Relaxed structures: PtNi7Ge7Si

Biaxial strain was applied to PtNi7Ge7Si in the (001) plane. Positive strain is tensile. Indices refer to the conventional cell of the ordered crystal (Cm). The atoms and the rest of the lattice relaxed, so that the only stress is the imposed one.

PtNi7Ge7Si (Cm), relaxed in r2SCAN:
{"group": "Cm", "cell": {"a": 11.659, "b": 6.922, "c": 5.368, "beta": 90.09}, "sites": [["Ge", "2a", 0.1706, 0.5, 0.8002], ["Ge", "2a", 0.1731, 0, 0.8236], ["Ge", "2a", 0.3339, 0, 0.3089], ["Ge", "4b", 0.0846, 0.2554, 0.1798], ["Ge", "4b", 0.4128, 0.2407, 0.6945], ["Ni", "2a", 0.0298, 0.5, 0.4933], ["Ni", "2a", 0.4644, 0.5, 0.0022], ["Ni", "2a", 0.4717, 0, 0.9951], ["Ni", "4b", 0.2235, 0.2538, 0.4985], ["Ni", "4b", 0.2798, 0.2577, 0.013], ["Pt", "2a", 0.0271, 0, 0.4965], ["Si", "2a", 0.3281, 0.5, 0.3085]]}

PtNi7Ge7Si (Cm), -1.6% biaxial strain in the (001) plane, relaxed in PBEsol:
{"group": "Cm", "cell": {"a": 11.347, "b": 6.798, "c": 5.459, "beta": 90.06}, "sites": [["Ge", "2a", 0.1711, 0.5, 0.8034], ["Ge", "2a", 0.1743, 0, 0.8252], ["Ge", "2a", 0.3329, 0, 0.3122], ["Ge", "4b", 0.0836, 0.2565, 0.1772], ["Ge", "4b", 0.413, 0.2409, 0.6927], ["Ni", "2a", 0.0325, 0.5, 0.4909], ["Ni", "2a", 0.4636, 0.5, 0.9997], ["Ni", "2a", 0.4677, 0, 0.9926], ["Ni", "4b", 0.2209, 0.2547, 0.4997], ["Ni", "4b", 0.2825, 0.2574, 0.0166], ["Pt", "2a", 0.0301, 0, 0.4935], ["Si", "2a", 0.3279, 0.5, 0.3104]]}

PtNi7Ge7Si (Cm), -1.6% biaxial strain in the (001) plane, relaxed in r2SCAN:
{"group": "Cm", "cell": {"a": 11.472, "b": 6.811, "c": 5.458, "beta": 90.06}, "sites": [["Ge", "2a", 0.1657, 0.5, 0.6892], ["Ge", "2a", 0.3274, 0.5, 0.1752], ["Ge", "2a", 0.3299, 0, 0.1977], ["Ge", "4b", 0.0879, 0.2594, 0.3065], ["Ge", "4b", 0.4153, 0.2442, 0.8215], ["Ni", "2a", 0.0304, 0.5, 0.0056], ["Ni", "2a", 0.036, 0, 0.998], ["Ni", "2a", 0.4687, 0, 0.507], ["Ni", "4b", 0.2187, 0.2426, 0.9858], ["Ni", "4b", 0.2777, 0.2453, 0.5022], ["Pt", "2a", 0.4714, 0.5, 0.5045], ["Si", "2a", 0.1713, 0, 0.6907]]}

PtNi7Ge7Si (Cm), -0.8% biaxial strain in the (001) plane, relaxed in PBEsol:
{"group": "Cm", "cell": {"a": 11.439, "b": 6.853, "c": 5.411, "beta": 90.07}, "sites": [["Ge", "2a", 0.1715, 0.5, 0.8026], ["Ge", "2a", 0.1747, 0, 0.8248], ["Ge", "2a", 0.3326, 0, 0.3115], ["Ge", "4b", 0.0835, 0.2562, 0.1775], ["Ge", "4b", 0.4133, 0.2409, 0.6929], ["Ni", "2a", 0.0319, 0.5, 0.4911], ["Ni", "2a", 0.4637, 0.5, 0], ["Ni", "2a", 0.4686, 0, 0.993], ["Ni", "4b", 0.2213, 0.2541, 0.5], ["Ni", "4b", 0.2819, 0.2575, 0.0159], ["Pt", "2a", 0.0294, 0, 0.4941], ["Si", "2a", 0.3275, 0.5, 0.3102]]}

PtNi7Ge7Si (Cm), -0.8% biaxial strain in the (001) plane, relaxed in r2SCAN:
{"group": "Cm", "cell": {"a": 11.566, "b": 6.867, "c": 5.412, "beta": 90.08}, "sites": [["Ge", "2a", 0.1659, 0.5, 0.69], ["Ge", "2a", 0.3271, 0.5, 0.1758], ["Ge", "2a", 0.3296, 0, 0.1987], ["Ge", "4b", 0.0876, 0.2593, 0.3061], ["Ge", "4b", 0.4153, 0.2444, 0.8209], ["Ni", "2a", 0.0294, 0.5, 0.0052], ["Ni", "2a", 0.0358, 0, 0.9979], ["Ni", "2a", 0.4694, 0, 0.5069], ["Ni", "4b", 0.2194, 0.2425, 0.9864], ["Ni", "4b", 0.2772, 0.2458, 0.5019], ["Pt", "2a", 0.4721, 0.5, 0.504], ["Si", "2a", 0.1717, 0, 0.691]]}

PtNi7Ge7Si (Cm), +0.8% biaxial strain in the (001) plane, relaxed in PBEsol:
{"group": "Cm", "cell": {"a": 11.624, "b": 6.964, "c": 5.32, "beta": 90.09}, "sites": [["Ge", "2a", 0.1678, 0.5, 0.6904], ["Ge", "2a", 0.3246, 0.5, 0.1762], ["Ge", "2a", 0.328, 0, 0.1993], ["Ge", "4b", 0.0859, 0.259, 0.3061], ["Ge", "4b", 0.4168, 0.2442, 0.8213], ["Ni", "2a", 0.0294, 0.5, 0.0063], ["Ni", "2a", 0.036, 0, 0.9996], ["Ni", "2a", 0.4696, 0, 0.5082], ["Ni", "4b", 0.2196, 0.2422, 0.9854], ["Ni", "4b", 0.2775, 0.2467, 0.4996], ["Pt", "2a", 0.4719, 0.5, 0.5046], ["Si", "2a", 0.1731, 0, 0.6905]]}

PtNi7Ge7Si (Cm), +0.8% biaxial strain in the (001) plane, relaxed in r2SCAN:
{"group": "Cm", "cell": {"a": 11.752, "b": 6.977, "c": 5.323, "beta": 90.09}, "sites": [["Ge", "2a", 0.1708, 0.5, 0.7989], ["Ge", "2a", 0.1733, 0, 0.8227], ["Ge", "2a", 0.3338, 0, 0.3076], ["Ge", "4b", 0.0846, 0.2551, 0.1807], ["Ge", "4b", 0.4131, 0.2408, 0.6955], ["Ni", "2a", 0.0288, 0.5, 0.4937], ["Ni", "2a", 0.4647, 0.5, 0.0023], ["Ni", "2a", 0.4729, 0, 0.9954], ["Ni", "4b", 0.2243, 0.2533, 0.4988], ["Ni", "4b", 0.2788, 0.2579, 0.0123], ["Pt", "2a", 0.0262, 0, 0.497], ["Si", "2a", 0.3278, 0.5, 0.3078]]}

PtNi7Ge7Si (Cm), +1.6% biaxial strain in the (001) plane, relaxed in PBEsol:
{"group": "Cm", "cell": {"a": 11.716, "b": 7.019, "c": 5.271, "beta": 90.1}, "sites": [["Ge", "2a", 0.1679, 0.5, 0.6918], ["Ge", "2a", 0.3243, 0.5, 0.1769], ["Ge", "2a", 0.3279, 0, 0.2006], ["Ge", "4b", 0.0856, 0.2589, 0.3052], ["Ge", "4b", 0.4169, 0.2445, 0.8205], ["Ni", "2a", 0.0281, 0.5, 0.006], ["Ni", "2a", 0.0357, 0, 0.9994], ["Ni", "2a", 0.4707, 0, 0.5079], ["Ni", "4b", 0.2206, 0.2419, 0.9861], ["Ni", "4b", 0.2766, 0.2472, 0.4993], ["Pt", "2a", 0.4728, 0.5, 0.5041], ["Si", "2a", 0.1734, 0, 0.691]]}

PtNi7Ge7Si (Cm), +1.6% biaxial strain in the (001) plane, relaxed in r2SCAN:
{"group": "Cm", "cell": {"a": 11.845, "b": 7.033, "c": 5.273, "beta": 90.11}, "sites": [["Ge", "2a", 0.1709, 0.5, 0.7971], ["Ge", "2a", 0.1735, 0, 0.8218], ["Ge", "2a", 0.3337, 0, 0.3059], ["Ge", "4b", 0.0845, 0.255, 0.1819], ["Ge", "4b", 0.4134, 0.2409, 0.6968], ["Ni", "2a", 0.0275, 0.5, 0.4941], ["Ni", "2a", 0.4652, 0.5, 0.0022], ["Ni", "2a", 0.4744, 0, 0.9955], ["Ni", "4b", 0.2254, 0.2528, 0.4992], ["Ni", "4b", 0.2776, 0.2582, 0.0117], ["Pt", "2a", 0.0251, 0, 0.4973], ["Si", "2a", 0.3275, 0.5, 0.3069]]}

PtNi7Ge7Si (Cm), +1.6% biaxial strain in the (001) plane, other dimensions held, relaxed in PBEsol:
{"group": "Cm", "cell": {"a": 11.716, "b": 7.019, "c": 5.365, "beta": 90.08}, "sites": [["Ge", "2a", 0.1676, 0.5, 0.6918], ["Ge", "2a", 0.325, 0.5, 0.178], ["Ge", "2a", 0.3281, 0, 0.2009], ["Ge", "4b", 0.0858, 0.2588, 0.3046], ["Ge", "4b", 0.4167, 0.2445, 0.8194], ["Ni", "2a", 0.0287, 0.5, 0.0053], ["Ni", "2a", 0.0358, 0, 0.9985], ["Ni", "2a", 0.4702, 0, 0.5071], ["Ni", "4b", 0.2202, 0.242, 0.9864], ["Ni", "4b", 0.2768, 0.2464, 0.5008], ["Pt", "2a", 0.4726, 0.5, 0.5039], ["Si", "2a", 0.1729, 0, 0.6921]]}

PtNi7Ge7Si (Cm), +1.6% biaxial strain in the (001) plane, other dimensions held, relaxed in r2SCAN:
{"group": "Cm", "cell": {"a": 11.845, "b": 7.033, "c": 5.368, "beta": 90.09}, "sites": [["Ge", "2a", 0.1707, 0.5, 0.7972], ["Ge", "2a", 0.1729, 0, 0.821], ["Ge", "2a", 0.3341, 0, 0.3062], ["Ge", "4b", 0.0846, 0.2549, 0.1828], ["Ge", "4b", 0.4132, 0.241, 0.6971], ["Ni", "2a", 0.028, 0.5, 0.495], ["Ni", "2a", 0.465, 0.5, 0.0034], ["Ni", "2a", 0.4738, 0, 0.9964], ["Ni", "4b", 0.2252, 0.2537, 0.4974], ["Ni", "4b", 0.2781, 0.2581, 0.0112], ["Pt", "2a", 0.0254, 0, 0.4977], ["Si", "2a", 0.328, 0.5, 0.3061]]}
